Crystal record: Cd2SnGeS6 (R3)

Cd2SnGeS6 was built from ZnGeO3 (R-3) by replacing O by S, then replacing 50% of the Ge by Sn in an ordered pattern, then replacing Zn by Cd.

Structure relaxed by r2SCAN+D3(BJ) in the program VASP. Also run on that structure: the hybrid HSE06+D3(BJ) (VASP). Relaxed separately: rev-vdW-DF2 (VASP).

Computing times, on virtual CPUs of a shared Intel Xeon server
Method | k-points | One run
r2SCAN+D3(BJ) (VASP) | 6×6×6 | not given
r2SCAN+D3(BJ) (GPAW) | 6×6×6 | 5.7 min on 8 CPUs
rev-vdW-DF2 (VASP) | 6×6×6 | not given
MS2 (GPAW) | 6×6×6 | 4.2 min on 6 CPUs
MGGAC (VASP) | 6×6×6 | not given
HSE06+D3(BJ) (VASP) | 3×3×3 | not given
HSE12s (VASP) | 3×3×3 | not given
One run is the wall time to compute the 10-atom cell from scratch, at fixed geometry with those k-points, plus any analysis of its bands, orbitals and charges, which differs between methods.

The formation energy's elemental references include the S8 molecule.

The crystal is trigonal (R3). Its primitive cell in extended XYZ format, in Å:
10
Lattice="3.2116 1.8542 5.8685 -3.2116 1.8542 5.8685 0 -3.7085 5.8685" pbc="T T T"
S -0.777 1.857 7.313
S 0.821 -2.031 10.314
S 1.997 -0.256 7.313
S -2.169 0.305 10.314
S -1.22 -1.601 7.313
S 1.349 1.726 10.314
Cd 0 0 15.349
Cd 0 0 2.212
Sn 0 0 11.59
Ge 0 0 5.998

Band gap (eV): r2SCAN+D3(BJ) gives 0.76, HSE06+D3(BJ) gives 1.24, rev-vdW-DF2 gives 0.11
Formation energy (eV/atom): r2SCAN+D3(BJ) gives −0.548, rev-vdW-DF2 gives −0.469
Volume per atom (Å³): r2SCAN+D3(BJ) gives 20.97, rev-vdW-DF2 gives 21.41
Harmonic-mean electron mass (m_e): r2SCAN+D3(BJ) gives 0.104
Harmonic-mean hole mass (m_e): r2SCAN+D3(BJ) gives 0.71

In r2SCAN+D3(BJ) the gap is indirect; the valence edge is mainly S p; the conduction edge is mainly S s, Ge s and Cd s.